Relaxed structures: WMo3S6Se2

Biaxial strain was applied to WMo3S6Se2 in the (100) plane. Positive strain is tensile. Indices refer to the conventional cell of the ordered crystal (Cm). The atoms and the rest of the lattice relaxed, so that the only stress is the imposed one.

WMo3S6Se2 (Cm), +1.5% biaxial strain in the (100) plane, relaxed in r2SCAN+D3(BJ) (VASP):
{"group": "Cm", "cell": {"a": 25.522, "b": 3.249, "c": 5.624, "beta": 102.25}, "sites": [["Mo", "2a", 0.1222, 0.5, 0.2813], ["Mo", "2a", 0.1223, 0, 0.7872], ["Mo", "2a", 0.3777, 0.5, 0.2173], ["S", "2a", 0.0606, 0.5, 0.891], ["S", "2a", 0.0618, 0, 0.3931], ["S", "2a", 0.1834, 0.5, 0.0103], ["S", "2a", 0.3166, 0.5, 0.4905], ["S", "2a", 0.4383, 0, 0.106], ["S", "2a", 0.4395, 0.5, 0.6097], ["Se", "2a", 0.1899, 0, 0.5156], ["Se", "2a", 0.3099, 0, 0.9839], ["W", "2a", 0.3778, 0, 0.714]]}

WMo3S6Se2 (Cm), +1.5% biaxial strain in the (100) plane, relaxed in PBE+D3(BJ) (VASP):
{"group": "Cm", "cell": {"a": 25.017, "b": 3.228, "c": 5.589, "beta": 102.42}, "sites": [["Mo", "2a", 0.1223, 0, 0.7828], ["Mo", "2a", 0.3776, 0.5, 0.2127], ["Mo", "2a", 0.3778, 0, 0.7185], ["S", "2a", 0.0588, 0, 0.3892], ["S", "2a", 0.0599, 0.5, 0.892], ["S", "2a", 0.1854, 0, 0.5121], ["S", "2a", 0.3148, 0, 0.9877], ["S", "2a", 0.4399, 0.5, 0.6083], ["S", "2a", 0.441, 0, 0.1104], ["Se", "2a", 0.1924, 0.5, 0.0177], ["Se", "2a", 0.3079, 0.5, 0.4824], ["W", "2a", 0.1223, 0.5, 0.2862]]}

WMo3S6Se2 (Cm), +3% biaxial strain in the (100) plane, relaxed in r2SCAN+D3(BJ) (VASP):
{"group": "Cm", "cell": {"a": 25.403, "b": 3.297, "c": 5.707, "beta": 102.51}, "sites": [["Mo", "2a", 0.1222, 0.5, 0.2811], ["Mo", "2a", 0.1223, 0, 0.7878], ["Mo", "2a", 0.3777, 0.5, 0.2174], ["S", "2a", 0.0608, 0.5, 0.8913], ["S", "2a", 0.0621, 0, 0.3936], ["S", "2a", 0.1833, 0.5, 0.0104], ["S", "2a", 0.3168, 0.5, 0.4907], ["S", "2a", 0.438, 0, 0.1052], ["S", "2a", 0.4393, 0.5, 0.6098], ["Se", "2a", 0.1897, 0, 0.5156], ["Se", "2a", 0.3101, 0, 0.9836], ["W", "2a", 0.3778, 0, 0.7136]]}

WMo3S6Se2 (Cm), +3% biaxial strain in the (100) plane, relaxed in PBE+D3(BJ) (VASP):
{"group": "Cm", "cell": {"a": 24.915, "b": 3.276, "c": 5.671, "beta": 102.67}, "sites": [["Mo", "2a", 0.1222, 0.5, 0.2812], ["Mo", "2a", 0.1224, 0, 0.7878], ["Mo", "2a", 0.3777, 0.5, 0.2174], ["S", "2a", 0.0593, 0.5, 0.8898], ["S", "2a", 0.0605, 0, 0.3922], ["S", "2a", 0.185, 0.5, 0.0122], ["S", "2a", 0.3149, 0.5, 0.4883], ["S", "2a", 0.4396, 0, 0.1072], ["S", "2a", 0.4409, 0.5, 0.6108], ["Se", "2a", 0.1918, 0, 0.5174], ["Se", "2a", 0.308, 0, 0.9823], ["W", "2a", 0.3777, 0, 0.7134]]}

WMo3S6Se2 (Cm), +4.5% biaxial strain in the (100) plane, relaxed in r2SCAN+D3(BJ) (VASP):
{"group": "Cm", "cell": {"a": 25.29, "b": 3.345, "c": 5.79, "beta": 102.76}, "sites": [["Mo", "2a", 0.1223, 0, 0.7826], ["Mo", "2a", 0.3776, 0.5, 0.2116], ["Mo", "2a", 0.3778, 0, 0.7192], ["S", "2a", 0.0609, 0, 0.3901], ["S", "2a", 0.0623, 0.5, 0.8957], ["S", "2a", 0.183, 0, 0.509], ["S", "2a", 0.3169, 0, 0.9895], ["S", "2a", 0.4376, 0.5, 0.606], ["S", "2a", 0.439, 0, 0.1084], ["Se", "2a", 0.1896, 0.5, 0.0166], ["Se", "2a", 0.3106, 0.5, 0.4845], ["W", "2a", 0.1222, 0.5, 0.2868]]}

WMo3S6Se2 (Cm), +4.5% biaxial strain in the (100) plane, relaxed in PBE+D3(BJ) (VASP):
{"group": "Cm", "cell": {"a": 24.818, "b": 3.324, "c": 5.754, "beta": 102.91}, "sites": [["Mo", "2a", 0.1223, 0.5, 0.281], ["Mo", "2a", 0.1225, 0, 0.7883], ["Mo", "2a", 0.3776, 0.5, 0.2175], ["S", "2a", 0.0595, 0.5, 0.8901], ["S", "2a", 0.0609, 0, 0.3927], ["S", "2a", 0.1848, 0.5, 0.0121], ["S", "2a", 0.3151, 0.5, 0.4887], ["S", "2a", 0.4392, 0, 0.1064], ["S", "2a", 0.4406, 0.5, 0.6108], ["Se", "2a", 0.1915, 0, 0.5172], ["Se", "2a", 0.3083, 0, 0.9822], ["W", "2a", 0.3777, 0, 0.713]]}

WMo3S6Se2 (Cm), +4.5% biaxial strain in the (100) plane, other dimensions held, relaxed in r2SCAN+D3(BJ) (VASP):
{"group": "Cm", "cell": {"a": 25.675, "b": 3.345, "c": 5.79, "beta": 102.52}, "sites": [["Mo", "2a", 0.1224, 0, 0.7823], ["Mo", "2a", 0.3777, 0.5, 0.212], ["Mo", "2a", 0.3777, 0, 0.7195], ["S", "2a", 0.0618, 0, 0.3909], ["S", "2a", 0.0632, 0.5, 0.8963], ["S", "2a", 0.1821, 0, 0.5074], ["S", "2a", 0.3178, 0, 0.991], ["S", "2a", 0.4367, 0.5, 0.6054], ["S", "2a", 0.4381, 0, 0.1077], ["Se", "2a", 0.1887, 0.5, 0.0153], ["Se", "2a", 0.3115, 0.5, 0.4859], ["W", "2a", 0.1222, 0.5, 0.2864]]}

WMo3S6Se2 (Cm), +4.5% biaxial strain in the (100) plane, other dimensions held, relaxed in PBE+D3(BJ) (VASP):
{"group": "Cm", "cell": {"a": 25.183, "b": 3.324, "c": 5.754, "beta": 102.71}, "sites": [["Mo", "2a", 0.1223, 0.5, 0.2808], ["Mo", "2a", 0.1224, 0, 0.7881], ["Mo", "2a", 0.3776, 0.5, 0.2177], ["S", "2a", 0.0604, 0.5, 0.8908], ["S", "2a", 0.0618, 0, 0.3933], ["S", "2a", 0.1839, 0.5, 0.0108], ["S", "2a", 0.316, 0.5, 0.49], ["S", "2a", 0.4383, 0, 0.1058], ["S", "2a", 0.4398, 0.5, 0.6101], ["Se", "2a", 0.1906, 0, 0.5162], ["Se", "2a", 0.3092, 0, 0.9832], ["W", "2a", 0.3777, 0, 0.7133]]}
